W3NbS4Te4 (P3m1)

W3NbS4Te4 was built from W3MoS4Te4 (P3m1; itself made from WTe2 by substitution) by replacing Mo by Nb.

VASP relaxed the cell in r2SCAN+D3(BJ), with PBE PAW potentials (S, Nb_sv, Te, W_sv), a 450 eV cutoff, Gaussian smearing of 0.1 eV. A copy was also relaxed with PBE+D3(BJ) (VASP).

Computing times, on virtual CPUs of a shared server
Method | k-points | One run
r2SCAN+D3(BJ) (VASP) | 12×12×2 | 2.2 min on 12 CPUs
PBE+D3(BJ) (VASP) | 12×12×2 | 4.2 min on 6 CPUs
One run is the wall time to compute the 12-atom cell from scratch, at fixed geometry with those k-points, plus any analysis of its bands, orbitals and charges, which differs between methods.

The density of states is a broadened average over interpolated bands, and can be 20% or more from the value at the Fermi level itself. The orbitals' densities at the program's own Fermi level add up to more than the r2SCAN+D3(BJ) density of states. Two such values in three are over 10% too low, and some by half. The formation energy's elemental references include the S8 molecule.

The crystal is trigonal (P3m1). Its primitive cell in POSCAR format:
W3NbS4Te4
1.0
1.6912 -2.9293 0
1.6912 2.9293 0
0 0 26.2201
S Nb Te W
4 1 4 3
Direct
0.6667 0.3333 0.4362
0.3333 0.6667 0.1897
0.6667 0.3333 0.9346
0.3333 0.6667 0.6851
0.6667 0.3333 0.1335
0.3333 0.6667 0.0582
0.6667 0.3333 0.3086
0.3333 0.6667 0.5576
0.6667 0.3333 0.8072
0.3333 0.6667 0.3806
0.6667 0.3333 0.6295
0.3333 0.6667 0.8792

Formation energy (eV/atom): r2SCAN+D3(BJ) gives −0.560, PBE+D3(BJ) gives −0.529
Volume per atom (Å³): r2SCAN+D3(BJ) gives 21.65, PBE+D3(BJ) gives 20.77
Density of states within 0.4 eV of E_F (states/eV per atom): r2SCAN+D3(BJ) gives 0.23, PBE+D3(BJ) gives 0.26

It has no band gap in r2SCAN+D3(BJ).